Relaxed structures: SiC4

Biaxial strain was applied to SiC4 in the (0001) plane. Positive strain is tensile. The atoms and the rest of the lattice relaxed, so that the only stress is the imposed one.

SiC4 (R3m), -2% biaxial strain in the (0001) plane, relaxed in PBE (VASP):
{"group": "R3m", "cell": {"a": 2.721, "c": 34.309}, "sites": [["C", "3a", 0, 0, 0.01], ["C", "3a", 0, 0, 0.1444], ["C", "3a", 0, 0, 0.1891], ["C", "3a", 0, 0, 0.3581], ["C", "3a", 0, 0, 0.403], ["C", "3a", 0, 0, 0.5988], ["C", "3a", 0, 0, 0.7512], ["C", "3a", 0, 0, 0.796], ["Si", "3a", 0, 0, 0.545], ["Si", "3a", 0, 0, 0.9544]]}

SiC4 (R3m), -1% biaxial strain in the (0001) plane, relaxed in PBE (VASP):
{"group": "R3m", "cell": {"a": 2.749, "c": 34.242}, "sites": [["C", "3a", 0, 0, 0.0099], ["C", "3a", 0, 0, 0.1445], ["C", "3a", 0, 0, 0.1893], ["C", "3a", 0, 0, 0.3581], ["C", "3a", 0, 0, 0.4029], ["C", "3a", 0, 0, 0.599], ["C", "3a", 0, 0, 0.7512], ["C", "3a", 0, 0, 0.796], ["Si", "3a", 0, 0, 0.5449], ["Si", "3a", 0, 0, 0.9542]]}

SiC4 (R3m), +1% biaxial strain in the (0001) plane, relaxed in PBE (VASP):
{"group": "R3m", "cell": {"a": 2.805, "c": 34.115}, "sites": [["C", "3a", 0, 0, 0.204], ["C", "3a", 0, 0, 0.2488], ["C", "3a", 0, 0, 0.4007], ["C", "3a", 0, 0, 0.5972], ["C", "3a", 0, 0, 0.6421], ["C", "3a", 0, 0, 0.8102], ["C", "3a", 0, 0, 0.8553], ["C", "3a", 0, 0, 0.9903], ["Si", "3a", 0, 0, 0.0461], ["Si", "3a", 0, 0, 0.4552]]}

SiC4 (R3m), +2% biaxial strain in the (0001) plane, relaxed in PBE (VASP):
{"group": "R3m", "cell": {"a": 2.832, "c": 34.057}, "sites": [["C", "3a", 0, 0, 0.204], ["C", "3a", 0, 0, 0.2488], ["C", "3a", 0, 0, 0.4005], ["C", "3a", 0, 0, 0.5973], ["C", "3a", 0, 0, 0.6421], ["C", "3a", 0, 0, 0.81], ["C", "3a", 0, 0, 0.8553], ["C", "3a", 0, 0, 0.9904], ["Si", "3a", 0, 0, 0.0463], ["Si", "3a", 0, 0, 0.4552]]}

SiC4 (R3m), +2% biaxial strain in the (0001) plane, other dimensions held, relaxed in PBE (VASP):
{"group": "R3m", "cell": {"a": 2.832, "c": 34.187}, "sites": [["C", "3a", 0, 0, 0.204], ["C", "3a", 0, 0, 0.2487], ["C", "3a", 0, 0, 0.4006], ["C", "3a", 0, 0, 0.5972], ["C", "3a", 0, 0, 0.6421], ["C", "3a", 0, 0, 0.8101], ["C", "3a", 0, 0, 0.8552], ["C", "3a", 0, 0, 0.9904], ["Si", "3a", 0, 0, 0.0463], ["Si", "3a", 0, 0, 0.4553]]}
